Pb5Zn5Se8Te2 (Cm)

The starting structure is that of Zn5Se4Te (I-4m2), with half of the Zn replaced by Pb in one ordered arrangement.

Method
Structure relaxed by PBEsol in the program VASP. Also run on that structure: the hybrid HSE06 (VASP).

Computing times, on virtual CPUs of a shared Intel Xeon server
Method | k-points | One run
PBEsol (VASP) | 5×2×5 | 4.1 min on 6 CPUs
HSE06 (VASP) | 3×1×3 | 6.5 min on 8 CPUs
One run is the wall time to compute the 20-atom cell from scratch, at fixed geometry with those k-points, plus any analysis of its bands, orbitals and charges, which differs between methods.

Spin-orbit coupling is left out of the properties listed below, though the crystal holds Pb and Te.

Structure
The crystal is monoclinic (Cm). Its primitive cell in POSCAR format:
Pb5Zn5Se8Te2
1.0
0 4.1377 0
-2.3394 0 9.7862
14.8939 -2.0689 -2.044
Zn Se Te Pb
5 8 2 5
Direct
0.4114 0.649 0.8229
0.5867 0.7994 0.1735
0.7977 0.3609 0.5954
0.991 0.4874 0.982
0.6023 0.4553 0.2046
0.3966 0.8715 0.7932
0.9572 0.6735 0.9145
0.5381 0.54 0.0761
0.1332 0.8177 0.2664
0.3455 0.4237 0.6909
0.939 0.2406 0.878
0.5656 0.0111 0.1312
0.1378 0.4164 0.2756
0.7629 0.5727 0.5258
0.7452 0.0924 0.4903
0.2115 0.6876 0.423
0.834 0.874 0.668
0.9983 0.9818 0.9965
0.1744 0.115 0.3488
0.3717 0.18 0.7433

Properties
Band gap (eV): PBEsol gives 0.73, HSE06 gives 1.32
Formation energy (eV/atom): PBEsol gives −0.414
Volume per atom (Å³): PBEsol gives 29.17
Harmonic-mean electron mass (m_e): PBEsol gives 0.750
Harmonic-mean hole mass (m_e): PBEsol gives 1.23

In PBEsol the gap is indirect; the valence edge is mainly Se p and Te p. mBJ in the program VASP has no result, as it failed a test of convergence. The machine-learned potential MACE-MPA-0 has no result, as it relaxes the crystal to another structure.